Hexagonal YNi3Cu2 from first principles

The starting structure is a calculated one from the Alexandria database (agm002226444).

Method
The geometry is from r2SCAN (our DFT code, 500 eV cutoff) under symmetry constraints. Values from the hybrid HSE06 (our DFT code), PBEsol (our DFT code) and the machine-learned potential SevenNet-l3i5 follow a separate relaxation.

Computing times, on virtual CPUs of a shared AMD EPYC server
Method | k-points | One run
r2SCAN (our DFT code) | 9×9×10 | 44 s on 1 CPU
r2SCAN (VASP) | 9×9×10 | not given
PBEsol (our DFT code) | 9×9×10 | 22 s on 1 CPU
r2SCAN+rVV10 (our DFT code) | 9×9×10 | 29 s on 1 CPU
HISS (our DFT code) | 7×7×8 | 68 s on 4 CPUs
HSE06 (our DFT code) | 7×7×8 | 72 s on 4 CPUs
SevenNet-l3i5 | n/a | under 1 s on 1 CPU
PBEsol+DMFT (w2dynamics) | 14×12×12 | not given
One run is the wall time to compute the 6-atom cell from scratch, at fixed geometry with those k-points, plus any analysis of its bands, orbitals and charges, which differs between methods. DMFT's k-points and times are for primitive cells, which can have fewer atoms, and one run covers its bands and all the iterations of its loop.

The properties listed below are for a state with no moment on Ni. HSE06 tends to make a metal's bands too wide and its moments too large, so a GGA is often nearer to measurement. The density of states is a broadened average over interpolated bands, and can be 20% or more from the value at the Fermi level itself.

Structure
{"space_group": "P6/mmm (No. 191)", "abc_angstrom": [4.908, 4.908, 3.925], "angles": [90, 90, 120], "sites": [["Ni", "3g", 0, 0.5, 0.5], ["Cu", "2c", 0.3333, 0.6667, 0], ["Y", "1a", 0, 0, 0]]}

Properties
Property | Method and value
Formation energy (eV/atom) | r2SCAN gives −0.260, HSE06 gives −0.194, PBEsol gives −0.284, SevenNet-l3i5 gives −0.306
Volume per atom (Å³) | r2SCAN gives 13.64, HSE06 gives 13.86, PBEsol gives 13.44, SevenNet-l3i5 gives 14.06
Bulk modulus (GPa) | PBEsol gives 155, SevenNet-l3i5 gives 134
Density of states at E_F (states/eV per atom) | r2SCAN gives 0.65, HSE06 gives 0.41, PBEsol gives 0.69
Shear modulus (GPa) | PBEsol gives 71, SevenNet-l3i5 gives 50
Debye temperature from elasticity (K) | PBEsol gives 414, SevenNet-l3i5 gives 351
Highest phonon at Γ (cm⁻¹) | HSE06 gives 301, PBEsol gives 319, SevenNet-l3i5 gives 296

It has no band gap in r2SCAN, and the states at the Fermi level are mainly Ni d. It has none in HISS or HSE06 either. Dynamical mean-field theory (PBEsol+DMFT in w2dynamics; U = 8.5 eV and J = 0.93 eV on Ni d) describes the paramagnet at 600 K. Such results depend on U and J. The paramagnet is a Fermi liquid. It has a mass enhancement of 1.5 and no large unscreened d moment.

Stability
At 0 K, PBEsol finds no imaginary vibration at the zone centre.